Relaxed structures: Ba2ScTaO6

One point defect at a time was put into Ba2ScTaO6: O vacancy (site 4 of 5); H interstitial. The perfect cell has 30 atoms. Its lattice was held, and the atoms relaxed.

Ba2ScTaO6 (Pmm2), relaxed in PBE (VASP):
{"group": "Pmm2", "cell": {"a": 4.133, "b": 8.404, "c": 4.171}, "sites": [["Ba", "2g", 0, 0.2292, 0.9561], ["O", "1a", 0, 0, 0.4616], ["O", "1b", 0, 0.5, 0.465], ["O", "1c", 0.5, 0, 0.9633], ["O", "1d", 0.5, 0.5, 0.9732], ["O", "2h", 0.5, 0.2669, 0.4715], ["Sc", "1c", 0.5, 0, 0.462], ["Ta", "1d", 0.5, 0.5, 0.4395]]}

A neutral O vacancy (site 4 of 5) in Ba2ScTaO6 (Pmm2), 30-atom cell, spin-polarized, relaxed in PBE (VASP):
29
Lattice="4.1334 0 4.1708 0 8.4044 0 -8.2668 0 4.1708" pbc="T T T"
Sc -2.05 0 1.919
O 0 0 1.926
O -1.97 2.257 1.923
Ta -2.202 4.202 1.933
O -1.97 6.147 1.923
O -6.197 0 4.014
O -2.07 0 4.009
O 2.067 0 4.012
Ba -4.133 1.921 4.012
Ba -0.009 1.938 4
O -6.192 4.202 4.038
O -2.075 4.202 3.986
O 2.067 4.202 4.012
Ba -4.133 6.484 4.012
Ba -0.009 6.466 4
Sc -6.217 0 6.104
O -4.144 0 6.093
Sc -2.067 0 6.097
O 0.011 0 6.1
O -2.067 2.235 6.097
O -6.296 2.257 6.101
Ta -6.065 4.202 6.09
O -4.121 4.202 6.098
Ta -2.067 4.202 6.097
O -0.012 4.202 6.096
O -6.296 6.147 6.101
O -2.067 6.169 6.097
Ba -4.125 1.938 8.194
Ba -4.125 6.466 8.194

A neutral H interstitial in Ba2ScTaO6 (Pmm2), 30-atom cell, spin-polarized, relaxed in PBE (VASP):
31
Lattice="4.1334 0 4.1708 0 8.4044 0 -8.2668 0 4.1708" pbc="T T T"
O 0.024 8.342 1.635
O -2.09 2.162 1.917
Ta -2.125 4.14 1.933
O -0.038 4.14 1.917
O -2.09 6.118 1.917
Sc -2.085 8.342 1.909
Ba -4.166 1.947 3.997
Ba -0.039 1.962 4.007
O -6.253 4.14 4.003
O -2.12 4.14 4.002
O 2.027 4.14 4.005
Ba -4.166 6.333 3.997
Ba -0.039 6.318 4.007
O -6.255 8.342 4.008
O -1.983 8.342 3.981
O 1.892 8.342 4.019
H -7.179 8.342 4.38
Sc -2.08 8.342 5.995
O -6.22 2.161 6.109
O -2.099 2.161 6.081
Ta -6.249 4.14 6.072
O -4.173 4.14 6.077
Ta -2.11 4.14 6.076
O -0.038 4.14 6.086
O -6.22 6.119 6.109
O -2.099 6.119 6.081
O -4.151 8.342 6.105
Sc -6.178 8.342 6.24
O -0.034 8.342 6.211
Ba -4.233 2.091 8.164
Ba -4.233 6.189 8.164
